Relaxed structures: NbMnGe

In NbMnGe, every Ge atom was replaced by Si or Pb. Each began in the structure of NbMnGe, and the atoms and the lattice relaxed within its symmetry.

NbMnGe (P-62m), spin-polarized, relaxed in PBEsol (GPAW):
{"group": "P-62m", "cell": {"a": 6.443, "c": 3.533}, "sites": [["Ge", "1b", 0, 0, 0.5], ["Ge", "2c", "1/3", "2/3", 0], ["Mn", "3f", 0, 0.7539, 0], ["Nb", "3g", 0, 0.412, 0.5]]}

NbMnSi (P-62m), spin-polarized, relaxed in PBEsol (GPAW):
{"group": "P-62m", "cell": {"a": 6.369, "c": 3.444}, "sites": [["Mn", "3f", 0, 0.7543, 0], ["Nb", "3g", 0, 0.4105, 0.5], ["Si", "1b", 0, 0, 0.5], ["Si", "2c", "1/3", "2/3", 0]]}

NbMnPb (P-62m), held on the lattice of NbMnGe, spin-polarized, relaxed in PBEsol (GPAW):
{"group": "P-62m", "cell": {"a": 6.443, "c": 3.532}, "sites": [["Mn", "3f", 0, 0.749, 0], ["Nb", "3g", 0, 0.4122, 0.5], ["Pb", "1b", 0, 0, 0.5], ["Pb", "2c", "1/3", "2/3", 0]]}
